Relaxed structures: Co3PtNi4Si4

Shear strain was applied to Co3PtNi4Si4 between [010] and [100]. The strain is the decrease of the right angle between them, in hundredths of a radian. Indices refer to the conventional cell of the ordered crystal (Pm). Only the atoms relaxed in the strained cells.

Co3PtNi4Si4 (Pm), +1.2% shear strain between [010] and [100], relaxed in PBE (VASP):
12
Lattice="0.0303 5.0527 -0.001 -3.7306 -0.0224 0 0.0007 0.1147 7.2603" pbc="T T T"
Co -1.841 3.359 0.449
Si -1.859 1.052 0.721
Co -3.698 4.845 1.447
Ni -3.715 2.388 2.039
Si -1.847 3.63 2.729
Pt -1.855 0.946 3.187
Ni 0.021 4.209 4.088
Si -3.721 1.487 4.612
Ni -1.852 2.834 5.162
Ni -1.865 0.263 5.807
Si -3.705 4.044 6.494
Co 0.007 1.791 6.822

Co3PtNi4Si4 (Pm), +2.4% shear strain between [010] and [100], relaxed in PBE (VASP):
12
Lattice="0.0606 5.0527 -0.001 -3.7306 -0.0448 0 0.0014 0.1147 7.2603" pbc="T T T"
Co -1.816 3.349 0.449
Si -1.853 1.041 0.72
Co -3.664 4.824 1.447
Ni -3.699 2.367 2.037
Si -1.829 3.619 2.73
Pt -1.844 0.936 3.187
Ni 0.042 4.207 4.088
Si -3.711 1.464 4.611
Ni -1.84 2.822 5.164
Ni -1.866 0.251 5.806
Si -3.678 4.021 6.495
Co 0.015 1.79 6.822

Co3PtNi4Si4 (Pm), +3.6% shear strain between [010] and [100], relaxed in PBE (VASP):
12
Lattice="0.091 5.0527 -0.001 -3.7306 -0.0671 0 0.0021 0.1147 7.2603" pbc="T T T"
Co -1.792 3.34 0.449
Si -1.846 1.029 0.719
Co -3.631 4.804 1.449
Ni -3.683 2.347 2.035
Si -1.81 3.609 2.731
Pt -1.833 0.928 3.187
Ni 0.063 4.203 4.089
Si -3.701 1.44 4.61
Ni -1.827 2.809 5.166
Ni -1.866 0.238 5.804
Si -3.652 3.999 6.496
Co 0.022 1.788 6.821
